Computed properties of Pb5Si3 (R3m)

Pb5Si3 was built from Ge5Si3 (R3m; itself made from Ge by substitution) by replacing Ge by Pb.

How was it computed?
We optimised the atoms and lattice with plane-wave PBEsol in VASP, keeping the symmetry. For comparison we relaxed it with the machine-learned potential PET-OMat-S.

Computing times, on virtual CPUs of a shared server
Method | k-points | One run
PBEsol (VASP) | 10×10×10 | 3.8 min on 8 CPUs
LAK (VASP) | 10×10×10 | 28 min on 12 CPUs
PET-OMat-S | n/a | under 1 s on 1 CPU
One run is the wall time to compute the 8-atom cell from scratch, at fixed geometry with those k-points, plus any analysis of its bands, orbitals and charges, which differs between methods.

A machine-learned potential finds that this structure, once disturbed, distorts and gains at least 19 meV per atom. The density of states is a broadened average over interpolated bands, and can be 20% or more from the value at the Fermi level itself.

Where are the atoms?
The crystal is trigonal (R3m). Its primitive cell in fractional coordinates:
a, b, c = 4.463, 4.463, 15.202 Å; α, β, γ = 90°, 98.44°, 120°
Si 0.9988 0.9994 0.9982
Si 0.1215 0.5608 0.6823
Si 0.6297 0.8149 0.4446
Pb 0.6269 0.3134 0.9403
Pb 0.4928 0.2464 0.7392
Pb 0.0017 0.5008 0.5025
Pb 0.5117 0.7558 0.2675
Pb 0.1169 0.0585 0.1754

What is known of its stability?
At 0 K, PET-OMat-S finds it unstable, with imaginary vibration at the zone centre (down to 26i cm⁻¹). In PBEsol it is unstable against its elements.

What does the calculation predict?
Formation energy (eV/atom): PBEsol gives 0.445, PET-OMat-S gives 0.429
Volume per atom (Å³): PBEsol gives 32.30, PET-OMat-S gives 33.81
Density of states at E_F (states/eV per atom): PBEsol gives 0.17

It has no band gap in PBEsol, and the states at the Fermi level are mainly Pb p.